Hf6AlN (R-3)

The starting structure is a calculated one from the Alexandria database (agm003769602).

Structure relaxed by r2SCAN in the program VASP. Relaxed separately: PBEsol (VASP) and the machine-learned potential PET-OMAD-S.

Computing times, on virtual CPUs of a shared Intel Xeon server
Method | k-points | One run
r2SCAN (VASP) | 8×8×8 | 3.3 min on 4 CPUs
PBEsol (VASP) | 8×8×8 | 2.3 min on 2 CPUs
r2SCAN-L (VASP) | 8×8×8 | 3.1 min on 2 CPUs
mBEEF (VASP) | 8×8×8 | 4 min on 2 CPUs
PET-OMAD-S | n/a | under 1 s on 1 CPU
One run is the wall time to compute the 8-atom cell from scratch, at fixed geometry with those k-points, plus any analysis of its bands, orbitals and charges, which differs between methods.

The density of states is a broadened average over interpolated bands, and can be 20% or more from the value at the Fermi level itself.

The crystal is trigonal (R-3). Its primitive cell in POSCAR format:
Hf6AlN
1.0
4.1746 2.4102 2.5161
-4.1746 2.4102 2.5161
0 -4.8204 2.5161
N Al Hf
1 1 6
Direct
0.5 0.5 0.5
0 0 0
0.7353 0.8385 0.413
0.2647 0.1615 0.587
0.413 0.7353 0.8385
0.587 0.2647 0.1615
0.8385 0.413 0.7353
0.1615 0.587 0.2647

At 0 K, PBEsol finds no imaginary vibration at the zone centre.

Property | r2SCAN | PBEsol | PET-OMAD-S
Formation energy (eV/atom) | −0.586 | −0.575 | −0.563
Volume per atom (Å³) | 18.99 | 18.57 | 18.72
Bulk modulus (GPa) | n/a | 132 | 119
Density of states at E_F (states/eV per atom) | 0.73 | 0.83 | n/a
Shear modulus (GPa) | n/a | 54 | 47
Debye temperature from elasticity (K) | n/a | 262 | 246
Highest phonon at Γ (cm⁻¹) | n/a | 558 | 535

It has no band gap in r2SCAN, and the states at the Fermi level are mainly Hf d.